Relaxed structures: Pb3Cd2S3Se2

In Pb3Cd2S3Se2, every Cd atom was replaced by Mg, Zn or Hg. Each began in the structure of Pb3Cd2S3Se2, and the atoms and the lattice relaxed within its symmetry.

Pb3Zn2S3Se2 (R3m), held on the lattice of Pb3Cd2S3Se2, relaxed in PBE (Quantum ESPRESSO):
{"group": "R3m", "cell": {"a": 4.157, "c": 51.108}, "sites": [["Pb", "3a", 0, 0, 0.0042], ["Pb", "3a", 0, 0, 0.4088], ["Pb", "3a", 0, 0, 0.5944], ["S", "3a", 0, 0, 0.4945], ["S", "3a", 0, 0, 0.6992], ["S", "3a", 0, 0, 0.8826], ["Se", "3a", 0, 0, 0.1071], ["Se", "3a", 0, 0, 0.2926], ["Zn", "3a", 0, 0, 0.2029], ["Zn", "3a", 0, 0, 0.8137]]}
